Relaxed structures: Cs2TiSe3

Biaxial strain was applied to Cs2TiSe3 in the (010) plane. Positive strain is tensile. The atoms and the rest of the lattice relaxed, so that the only stress is the imposed one.

Cs2TiSe3 (Cmcm), relaxed in SG4 (VASP):
{"group": "Cmcm", "cell": {"a": 12.904, "b": 9.355, "c": 6.745}, "sites": [["Cs", "8g", 0.1537, 0.1649, 0.25], ["Se", "4c", 0, 0.1697, 0.75], ["Se", "8e", 0.1323, 0.5, 0], ["Ti", "4c", 0, 0.4209, 0.75]]}

Cs2TiSe3 (Cmcm), -2% biaxial strain in the (010) plane, relaxed in HSE06 (our DFT code):
{"group": "Cmcm", "cell": {"a": 12.863, "b": 9.614, "c": 6.733}, "sites": [["Cs", "8g", 0.1537, 0.1663, 0.25], ["Se", "4c", 0, 0.1763, 0.75], ["Se", "8e", 0.1322, 0.5, 0], ["Ti", "4c", 0, 0.421, 0.75]]}

Cs2TiSe3 (Cmcm), -2% biaxial strain in the (010) plane, relaxed in PBEsol (our DFT code):
{"group": "Cmcm", "cell": {"a": 12.592, "b": 9.461, "c": 6.612}, "sites": [["Cs", "8g", 0.1522, 0.1666, 0.25], ["Se", "4c", 0, 0.171, 0.75], ["Se", "8e", 0.1358, 0.5, 0], ["Ti", "4c", 0, 0.4201, 0.75]]}

Cs2TiSe3 (Cmcm), -2% biaxial strain in the (010) plane, relaxed in r2SCAN (our DFT code):
{"group": "Cmcm", "cell": {"a": 12.76, "b": 9.632, "c": 6.737}, "sites": [["Cs", "8g", 0.1529, 0.1664, 0.25], ["Se", "4c", 0, 0.1749, 0.75], ["Se", "8e", 0.1336, 0.5, 0], ["Ti", "4c", 0, 0.4205, 0.75]]}

Cs2TiSe3 (Cmcm), -2% biaxial strain in the (010) plane, relaxed in SG4 (VASP):
{"group": "Cmcm", "cell": {"a": 12.649, "b": 9.497, "c": 6.609}, "sites": [["Cs", "8g", 0.1525, 0.1679, 0.25], ["Se", "4c", 0, 0.1723, 0.75], ["Se", "8e", 0.1354, 0.5, 0], ["Ti", "4c", 0, 0.4206, 0.75]]}

Cs2TiSe3 (Cmcm), -1% biaxial strain in the (010) plane, relaxed in HSE06 (our DFT code):
{"group": "Cmcm", "cell": {"a": 12.995, "b": 9.534, "c": 6.801}, "sites": [["Cs", "8g", 0.1542, 0.1647, 0.25], ["Se", "4c", 0, 0.1747, 0.75], ["Se", "8e", 0.1307, 0.5, 0], ["Ti", "4c", 0, 0.4211, 0.75]]}

Cs2TiSe3 (Cmcm), -1% biaxial strain in the (010) plane, relaxed in PBEsol (our DFT code):
{"group": "Cmcm", "cell": {"a": 12.721, "b": 9.388, "c": 6.679}, "sites": [["Cs", "8g", 0.1528, 0.165, 0.25], ["Se", "4c", 0, 0.1697, 0.75], ["Se", "8e", 0.1342, 0.5, 0], ["Ti", "4c", 0, 0.4202, 0.75]]}

Cs2TiSe3 (Cmcm), -1% biaxial strain in the (010) plane, relaxed in r2SCAN (our DFT code):
{"group": "Cmcm", "cell": {"a": 12.89, "b": 9.559, "c": 6.806}, "sites": [["Cs", "8g", 0.1535, 0.1647, 0.25], ["Se", "4c", 0, 0.1735, 0.75], ["Se", "8e", 0.1321, 0.5, 0], ["Ti", "4c", 0, 0.4207, 0.75]]}

Cs2TiSe3 (Cmcm), -1% biaxial strain in the (010) plane, relaxed in SG4 (VASP):
{"group": "Cmcm", "cell": {"a": 12.778, "b": 9.424, "c": 6.676}, "sites": [["Cs", "8g", 0.153, 0.1662, 0.25], ["Se", "4c", 0, 0.1709, 0.75], ["Se", "8e", 0.1339, 0.5, 0], ["Ti", "4c", 0, 0.4207, 0.75]]}

Cs2TiSe3 (Cmcm), +1% biaxial strain in the (010) plane, relaxed in HSE06 (our DFT code):
{"group": "Cmcm", "cell": {"a": 13.257, "b": 9.393, "c": 6.939}, "sites": [["Cs", "8g", 0.1557, 0.1622, 0.25], ["Se", "4c", 0, 0.172, 0.75], ["Se", "8e", 0.1277, 0.5, 0], ["Ti", "4c", 0, 0.4213, 0.75]]}

Cs2TiSe3 (Cmcm), +1% biaxial strain in the (010) plane, relaxed in PBEsol (our DFT code):
{"group": "Cmcm", "cell": {"a": 12.978, "b": 9.255, "c": 6.814}, "sites": [["Cs", "8g", 0.1545, 0.1626, 0.25], ["Se", "4c", 0, 0.1672, 0.75], ["Se", "8e", 0.1312, 0.5, 0], ["Ti", "4c", 0, 0.4205, 0.75]]}

Cs2TiSe3 (Cmcm), +1% biaxial strain in the (010) plane, relaxed in r2SCAN (our DFT code):
{"group": "Cmcm", "cell": {"a": 13.151, "b": 9.419, "c": 6.944}, "sites": [["Cs", "8g", 0.1549, 0.1621, 0.25], ["Se", "4c", 0, 0.1711, 0.75], ["Se", "8e", 0.1292, 0.5, 0], ["Ti", "4c", 0, 0.4211, 0.75]]}

Cs2TiSe3 (Cmcm), +1% biaxial strain in the (010) plane, relaxed in SG4 (VASP):
{"group": "Cmcm", "cell": {"a": 13.036, "b": 9.291, "c": 6.811}, "sites": [["Cs", "8g", 0.1544, 0.1637, 0.25], ["Se", "4c", 0, 0.1685, 0.75], ["Se", "8e", 0.1308, 0.5, 0], ["Ti", "4c", 0, 0.4211, 0.75]]}

Cs2TiSe3 (Cmcm), +2% biaxial strain in the (010) plane, relaxed in HSE06 (our DFT code):
{"group": "Cmcm", "cell": {"a": 13.388, "b": 9.326, "c": 7.007}, "sites": [["Cs", "8g", 0.1566, 0.1613, 0.25], ["Se", "4c", 0, 0.1707, 0.75], ["Se", "8e", 0.1263, 0.5, 0], ["Ti", "4c", 0, 0.4213, 0.75]]}

Cs2TiSe3 (Cmcm), +2% biaxial strain in the (010) plane, relaxed in PBEsol (our DFT code):
{"group": "Cmcm", "cell": {"a": 13.106, "b": 9.192, "c": 6.882}, "sites": [["Cs", "8g", 0.1555, 0.1616, 0.25], ["Se", "4c", 0, 0.1661, 0.75], ["Se", "8e", 0.1297, 0.5, 0], ["Ti", "4c", 0, 0.4207, 0.75]]}

Cs2TiSe3 (Cmcm), +2% biaxial strain in the (010) plane, relaxed in r2SCAN (our DFT code):
{"group": "Cmcm", "cell": {"a": 13.281, "b": 9.355, "c": 7.012}, "sites": [["Cs", "8g", 0.1559, 0.1611, 0.25], ["Se", "4c", 0, 0.17, 0.75], ["Se", "8e", 0.1278, 0.5, 0], ["Ti", "4c", 0, 0.4212, 0.75]]}

Cs2TiSe3 (Cmcm), +2% biaxial strain in the (010) plane, relaxed in SG4 (VASP):
{"group": "Cmcm", "cell": {"a": 13.165, "b": 9.229, "c": 6.878}, "sites": [["Cs", "8g", 0.1553, 0.1627, 0.25], ["Se", "4c", 0, 0.1673, 0.75], ["Se", "8e", 0.1293, 0.5, 0], ["Ti", "4c", 0, 0.4212, 0.75]]}

Cs2TiSe3 (Cmcm), +2% biaxial strain in the (010) plane, other dimensions held, relaxed in HSE06 (our DFT code):
{"group": "Cmcm", "cell": {"a": 13.388, "b": 9.463, "c": 7.007}, "sites": [["Cs", "8g", 0.1564, 0.163, 0.25], ["Se", "4c", 0, 0.1742, 0.75], ["Se", "8e", 0.1263, 0.5, 0], ["Ti", "4c", 0, 0.4218, 0.75]]}

Cs2TiSe3 (Cmcm), +2% biaxial strain in the (010) plane, other dimensions held, relaxed in PBEsol (our DFT code):
{"group": "Cmcm", "cell": {"a": 13.106, "b": 9.32, "c": 6.882}, "sites": [["Cs", "8g", 0.1552, 0.163, 0.25], ["Se", "4c", 0, 0.1691, 0.75], ["Se", "8e", 0.1297, 0.5, 0], ["Ti", "4c", 0, 0.4209, 0.75]]}

Cs2TiSe3 (Cmcm), +2% biaxial strain in the (010) plane, other dimensions held, relaxed in r2SCAN (our DFT code):
{"group": "Cmcm", "cell": {"a": 13.281, "b": 9.486, "c": 7.012}, "sites": [["Cs", "8g", 0.1557, 0.1625, 0.25], ["Se", "4c", 0, 0.1731, 0.75], ["Se", "8e", 0.1278, 0.5, 0], ["Ti", "4c", 0, 0.4215, 0.75]]}

Cs2TiSe3 (Cmcm), +2% biaxial strain in the (010) plane, other dimensions held, relaxed in SG4 (VASP):
{"group": "Cmcm", "cell": {"a": 13.165, "b": 9.356, "c": 6.878}, "sites": [["Cs", "8g", 0.1552, 0.1642, 0.25], ["Se", "4c", 0, 0.1704, 0.75], ["Se", "8e", 0.1293, 0.5, 0], ["Ti", "4c", 0, 0.4215, 0.75]]}
